Relaxed structures: HgZn7Se8

In HgZn7Se8, one Se atom in 16 (site 3 of 8) was replaced by P, Cl or Sb. All runs used one cell of 32 atoms, in which the atoms and the lattice relaxed.

HgZn7Se8 (Pm), relaxed in PBE0:
{"group": "Pm", "cell": {"a": 7.051, "b": 4.063, "c": 13.506, "beta": 99.95}, "sites": [["Hg", "1b", 0.7543, 0.5, 0.7533], ["Se", "1a", 0.0641, 0, 0.1904], ["Se", "1a", 0.3121, 0, 0.9374], ["Se", "1a", 0.5426, 0, 0.6779], ["Se", "1a", 0.8121, 0, 0.4366], ["Se", "1b", 0.0776, 0.5, 0.6828], ["Se", "1b", 0.3107, 0.5, 0.4341], ["Se", "1b", 0.5617, 0.5, 0.1887], ["Se", "1b", 0.817, 0.5, 0.9508], ["Zn", "1a", 0.0058, 0, 0.0053], ["Zn", "1a", 0.2494, 0, 0.7502], ["Zn", "1a", 0.4959, 0, 0.4938], ["Zn", "1a", 0.7496, 0, 0.25], ["Zn", "1b", 0.0004, 0.5, 0.4968], ["Zn", "1b", 0.2499, 0.5, 0.2497], ["Zn", "1b", 0.4968, 0.5, 0.0025]]}

HgZn7Se8 (Pm), relaxed in HSE06:
{"group": "Pm", "cell": {"a": 7.058, "b": 4.068, "c": 13.518, "beta": 99.96}, "sites": [["Hg", "1b", 0.7542, 0.5, 0.7532], ["Se", "1a", 0.0641, 0, 0.1904], ["Se", "1a", 0.3121, 0, 0.9374], ["Se", "1a", 0.5428, 0, 0.6779], ["Se", "1a", 0.8121, 0, 0.4366], ["Se", "1b", 0.0774, 0.5, 0.6828], ["Se", "1b", 0.3107, 0.5, 0.4341], ["Se", "1b", 0.5617, 0.5, 0.1887], ["Se", "1b", 0.8171, 0.5, 0.9507], ["Zn", "1a", 0.0058, 0, 0.0052], ["Zn", "1a", 0.2494, 0, 0.7502], ["Zn", "1a", 0.496, 0, 0.4938], ["Zn", "1a", 0.7496, 0, 0.2499], ["Zn", "1b", 0.0003, 0.5, 0.4968], ["Zn", "1b", 0.2499, 0.5, 0.2497], ["Zn", "1b", 0.4969, 0.5, 0.0025]]}

P substituting for Se (site 3 of 8) in HgZn7Se8 (Pm), 1 in 16, spin-polarized, relaxed in r2SCAN:
32
Lattice="0 -8.0536 0 -6.9761 -4.0268 0.0138 2.3513 4.0268 -13.2537" pbc="T T T"
Zn -4.626 -8.063 -13.166
Zn -1.192 -6.04 -13.22
Zn -4.626 -4.017 -13.166
Zn -1.186 -2.013 -13.209
Se -1.149 -6.04 -10.756
Se -4.636 -8.052 -10.718
Se -4.636 -4.028 -10.718
Se -1.159 -2.013 -10.746
Zn -3.464 -6.04 -9.939
Zn 0.009 -4.025 -9.921
Zn -3.477 -2.013 -9.93
Zn 0.009 -0.002 -9.921
Se -3.466 -6.04 -7.502
Se 0.02 -4.013 -7.456
Se -3.483 -2.013 -7.491
Se 0.02 -0.014 -7.456
Zn -2.32 -4.029 -6.692
Zn -2.32 0.003 -6.692
Zn 1.175 2.013 -6.665
Zn -5.759 -6.04 -6.556
Se -5.683 -10.067 -4.186
Se -2.451 -8.122 -4.247
P -5.568 -6.04 -4.247
Se -2.451 -3.958 -4.247
Zn -4.719 -7.983 -3.3
Hg -1.172 -6.04 -3.307
Zn -4.719 -4.097 -3.3
Hg -0.834 -2.013 -3.324
Se -4.679 -8.053 -0.821
Se -4.679 -4.027 -0.821
Se -1.183 -6.04 -0.661
Se -1.194 -2.013 -0.683

P substituting for Se (site 3 of 8) in HgZn7Se8 (Pm), 1 in 16, spin-polarized, relaxed in PBEsol:
32
Lattice="0 -8.0091 0 -6.9278 -4.0045 0.0139 2.3353 4.0045 -13.1731" pbc="T T T"
Zn -4.592 -8.018 -13.089
Zn -1.179 -6.007 -13.139
Zn -4.592 -3.996 -13.089
Zn -1.174 -2.002 -13.13
Se -4.603 -8.007 -10.653
Se -1.137 -6.007 -10.691
Se -4.603 -4.006 -10.653
Se -1.148 -2.002 -10.681
Zn -3.438 -6.007 -9.879
Zn 0.01 -4.003 -9.86
Zn -3.451 -2.002 -9.871
Zn 0.01 -0.002 -9.86
Se -3.444 -6.007 -7.455
Se 0.02 -3.991 -7.409
Se -3.458 -2.002 -7.444
Se 0.02 -0.014 -7.409
Zn -2.305 -4.008 -6.647
Zn -2.305 0.004 -6.647
Zn 1.167 2.002 -6.623
Zn -5.723 -6.007 -6.518
Se -5.64 -10.011 -4.159
Se -2.436 -8.079 -4.217
P -5.535 -6.007 -4.221
Se -2.436 -3.935 -4.217
Zn -4.693 -7.936 -3.273
Hg -1.165 -6.007 -3.296
Zn -4.693 -4.077 -3.273
Hg -0.842 -2.002 -3.307
Se -4.642 -8.009 -0.814
Se -4.642 -4.005 -0.814
Se -1.171 -6.007 -0.668
Se -1.181 -2.002 -0.686

Cl substituting for Se (site 3 of 8) in HgZn7Se8 (Pm), 1 in 16, relaxed in r2SCAN:
32
Lattice="0 -8.0763 0 -7.0285 -4.0381 0.0218 2.3842 4.0381 -13.3451" pbc="T T T"
Zn -1.227 -6.057 -13.283
Zn -1.179 -2.019 -13.3
Zn -4.662 -8.078 -13.218
Zn -4.662 -4.037 -13.218
Se -4.665 -8.06 -10.761
Se -1.175 -6.057 -10.807
Se -4.665 -4.054 -10.761
Se -1.179 -2.019 -10.826
Zn -3.48 -6.057 -9.986
Zn 0.01 -4.038 -10.006
Zn -3.509 -2.019 -10.002
Zn 0.01 -0.001 -10.006
Se -3.454 -6.057 -7.558
Se -3.512 -2.019 -7.554
Se 0.005 -4.038 -7.513
Se 0.005 0 -7.513
Zn -5.788 -6.057 -6.878
Zn -2.357 -4.023 -6.716
Zn -5.817 -2.019 -6.696
Zn -2.357 -0.016 -6.716
Cl -5.329 -6.057 -4.466
Se -2.429 -8.19 -4.295
Se -2.429 -3.925 -4.295
Se -5.858 -10.095 -4.228
Zn -4.612 -8.228 -3.308
Hg -1.349 -6.057 -3.272
Zn -4.612 -3.886 -3.308
Hg -0.814 -2.019 -3.144
Se -4.742 -8.065 -0.844
Se -4.742 -4.05 -0.844
Se -1.202 -6.057 -0.64
Se -1.235 -2.019 -0.49

Cl substituting for Se (site 3 of 8) in HgZn7Se8 (Pm), 1 in 16, relaxed in PBEsol:
32
Lattice="0 -8.0578 0 -6.9942 -4.0289 -0.0018 2.3281 4.0289 -13.248" pbc="T T T"
Zn -1.202 -6.043 -13.204
Zn -1.202 -2.014 -13.206
Zn -4.635 -8.056 -13.149
Zn -4.635 -4.031 -13.149
Se -4.663 -8.052 -10.71
Se -1.184 -6.043 -10.743
Se -4.663 -4.035 -10.71
Se -1.187 -2.014 -10.749
Zn -3.497 -6.043 -9.944
Zn -0.01 -4.028 -9.942
Zn -3.507 -2.014 -9.947
Zn -0.01 -0.001 -9.942
Se -3.49 -6.043 -7.514
Se -0.015 -4.033 -7.463
Se -3.513 -2.014 -7.512
Se -0.015 0.004 -7.463
Zn 1.185 -2.014 -6.81
Zn -2.365 -4.019 -6.722
Zn -5.816 -2.014 -6.683
Zn -2.365 -0.01 -6.722
Se -2.459 -8.053 -4.301
Cl -5.544 -6.043 -4.328
Se -2.459 -4.034 -4.301
Se -5.779 -10.072 -4.222
Zn -4.62 -8.161 -3.289
Zn -4.62 -3.925 -3.289
Hg -1.213 -6.043 -3.193
Hg -1.16 -2.014 -3.191
Se -4.676 -8.053 -0.841
Se -4.676 -4.034 -0.841
Se -1.166 -6.043 -0.603
Se -1.158 -2.014 -0.568

Sb substituting for Se (site 3 of 8) in HgZn7Se8 (Pm), 1 in 16, spin-polarized, relaxed in r2SCAN:
32
Lattice="0 -8.1249 0 -6.9926 -4.0624 0.0062 2.3427 4.0624 -13.4093" pbc="T T T"
Zn -1.18 -2.031 -13.355
Zn -4.632 -8.123 -13.308
Zn -1.18 -6.094 -13.313
Zn -4.632 -4.064 -13.308
Se -4.649 -8.122 -10.852
Se -1.156 -6.094 -10.877
Se -4.649 -4.065 -10.852
Se -1.168 -2.031 -10.882
Zn -3.476 -6.094 -10.084
Zn -0.004 -4.067 -10.068
Zn -3.495 -2.031 -10.056
Zn -0.004 0.005 -10.068
Se -3.467 -6.094 -7.651
Se -0.014 -4.081 -7.605
Se -3.5 -2.031 -7.599
Se -0.014 0.019 -7.605
Zn 1.174 -2.031 -6.888
Zn -2.352 -4.065 -6.797
Zn -2.352 0.003 -6.797
Zn 1.173 2.031 -6.767
Se -5.73 -10.156 -4.262
Se -2.469 -8.161 -4.326
Sb -5.584 -6.094 -4.336
Se -2.469 -4.026 -4.326
Hg -1.191 -6.094 -3.309
Hg -1.04 -2.031 -3.257
Zn -4.669 -8.222 -3.237
Zn -4.669 -3.966 -3.237
Se -4.655 -8.147 -0.778
Se -4.655 -4.041 -0.778
Se -1.165 -6.094 -0.661
Se -1.174 -2.031 -0.615

Sb substituting for Se (site 3 of 8) in HgZn7Se8 (Pm), 1 in 16, spin-polarized, relaxed in PBEsol:
32
Lattice="0 -8.0787 0 -6.9448 -4.0393 0.0074 2.329 4.0393 -13.3283" pbc="T T T"
Zn -1.165 -2.02 -13.273
Zn -4.601 -8.077 -13.229
Zn -1.163 -6.059 -13.233
Zn -4.601 -4.041 -13.229
Se -4.617 -8.076 -10.786
Se -1.142 -6.059 -10.81
Se -4.617 -4.042 -10.786
Se -1.155 -2.02 -10.814
Zn -3.449 -6.059 -10.027
Zn -0.003 -4.044 -10.004
Zn -3.47 -2.02 -9.996
Zn -0.003 0.004 -10.004
Se -3.441 -6.059 -7.607
Se -0.013 -4.059 -7.554
Se -3.473 -2.02 -7.551
Se -0.013 0.019 -7.554
Zn 1.168 -2.02 -6.854
Zn -2.338 -8.075 -6.751
Zn -2.338 -4.043 -6.751
Zn 1.167 2.02 -6.723
Se -2.456 -8.115 -4.296
Sb -5.53 -6.059 -4.315
Se -2.456 -4.003 -4.296
Se -5.692 -10.098 -4.234
Hg -1.186 -6.059 -3.299
Hg -1.035 -2.02 -3.253
Zn -4.644 -8.177 -3.202
Zn -4.644 -3.941 -3.202
Se -4.622 -8.1 -0.764
Se -4.622 -4.018 -0.764
Se -1.155 -6.059 -0.668
Se -1.162 -2.02 -0.627
